Relaxed structures: Fe5Ni

A uniaxial stress strained Fe5Ni along [010]. Positive strain is tensile. The atoms and the rest of the lattice relaxed, so that the only stress is the imposed one.

Fe5Ni (C2/m), -1.2% uniaxial strain along [010], spin-polarized, relaxed in PBEsol (VASP):
{"group": "C2/m", "cell": {"a": 8.893, "b": 2.805, "c": 5.608, "beta": 108.43}, "sites": [["Fe", "2c", 0, 0, 0.5], ["Fe", "4i", 0.1662, 0.5, 0.3344], ["Fe", "4i", 0.1682, 0.5, 0.8322], ["Ni", "2a", 0, 0, 0]]}

Fe5Ni (C2/m), +1.2% uniaxial strain along [010], spin-polarized, relaxed in PBEsol (VASP):
{"group": "C2/m", "cell": {"a": 8.811, "b": 2.873, "c": 5.545, "beta": 108.44}, "sites": [["Fe", "2c", 0, 0, 0.5], ["Fe", "4i", 0.166, 0.5, 0.3343], ["Fe", "4i", 0.1681, 0.5, 0.8323], ["Ni", "2a", 0, 0, 0]]}

Fe5Ni (C2/m), +2.4% uniaxial strain along [010], spin-polarized, relaxed in PBEsol (VASP):
{"group": "C2/m", "cell": {"a": 8.769, "b": 2.908, "c": 5.518, "beta": 108.46}, "sites": [["Fe", "2c", 0, 0, 0.5], ["Fe", "4i", 0.166, 0.5, 0.3342], ["Fe", "4i", 0.168, 0.5, 0.8323], ["Ni", "2a", 0, 0, 0]]}

Fe5Ni (C2/m), +2.4% uniaxial strain along [010], other dimensions held, spin-polarized, relaxed in PBEsol (VASP):
{"group": "C2/m", "cell": {"a": 8.852, "b": 2.908, "c": 5.575, "beta": 108.43}, "sites": [["Fe", "2c", 0, 0, 0.5], ["Fe", "4i", 0.1661, 0.5, 0.3343], ["Fe", "4i", 0.1679, 0.5, 0.8324], ["Ni", "2a", 0, 0, 0]]}
